V2Sn3S3Se7 (P3m1)

V2Sn3S3Se7 was derived from V2Pt3S3Se7 (P3m1; itself made from PtSe2 by substitution) by replacing Pt by Sn.

VASP relaxed the cell in rev-vdW-DF2, with PBE PAW potentials (S, V_sv, Se, Sn_d), a 500 eV cutoff, Gaussian smearing of 0.1 eV. A copy was also relaxed with r2SCAN+D3(BJ) (VASP).

Computing times, on virtual CPUs of a shared Intel Xeon server
Method | k-points | One run
rev-vdW-DF2 (VASP) | 10×10×1 | not given
v2-sregTM (VASP) | 10×10×1 | not given
r2SCAN+D3(BJ) (VASP) | 10×10×1 | not given
PBEsol+DMFT (w2dynamics) | 10×10×1 | 19 min on 8 CPUs
One run is the wall time to compute the 15-atom cell from scratch, at fixed geometry with those k-points, plus any analysis of its bands, orbitals and charges, which differs between methods. DMFT's k-points and times are for primitive cells, which can have fewer atoms, and one run covers its bands and all the iterations of its loop.

A machine-learned potential finds that this structure, once disturbed, distorts and gains at least 10 meV per atom. The formation energy's elemental references include the S8 molecule. The density of states is a broadened average over interpolated bands, and can be 20% or more from the value at the Fermi level itself. The spins were started parallel, and another order may lie lower.

Property | Method and value
Formation energy (eV/atom) | rev-vdW-DF2 gives −0.468, r2SCAN+D3(BJ) gives −0.575
Spin moment per atom (μB) | rev-vdW-DF2 gives 0.15, r2SCAN+D3(BJ) gives 0.14
Volume per atom (Å³) | rev-vdW-DF2 gives 22.83, r2SCAN+D3(BJ) gives 22.97
Density of states within 0.4 eV of E_F (states/eV per atom) | rev-vdW-DF2 gives 0.49, r2SCAN+D3(BJ) gives 0.42

It has no band gap in rev-vdW-DF2, and the states at the Fermi level are mainly V d and Se p. Dynamical mean-field theory (PBEsol+DMFT in w2dynamics; U = 4.9 eV and J = 0.64 eV on V d; a static U of 3 eV on S p and 3 eV on Se p) describes the paramagnet at 600 K. Such results depend on U and J, and some true Mott insulators stay metals. The paramagnet is a metal whose quasiparticles are damped, so its mass enhancement is rough. It has a mass enhancement of 2.2 and unscreened d moments of up to 1.4 μB.

Trigonal, P3m1 (No. 156), with a = 3.675 Å, c = 29.271 Å
S 1b (1/3, 2/3, 0.0440), 1b (1/3, 2/3, 0.6510), 1c (2/3, 1/3, 0.9596)
V 1a (0, 0, 0.0017), 1a (0, 0, 0.3969)
Se 1c (2/3, 1/3, 0.1378), 1c (2/3, 1/3, 0.3482), 1b (1/3, 2/3, 0.2515), 1c (2/3, 1/3, 0.5432), 1b (1/3, 2/3, 0.4455), 1c (2/3, 1/3, 0.7519), 1b (1/3, 2/3, 0.8656)
Sn 1a (0, 0, 0.1945), 1a (0, 0, 0.5998), 1a (0, 0, 0.8088)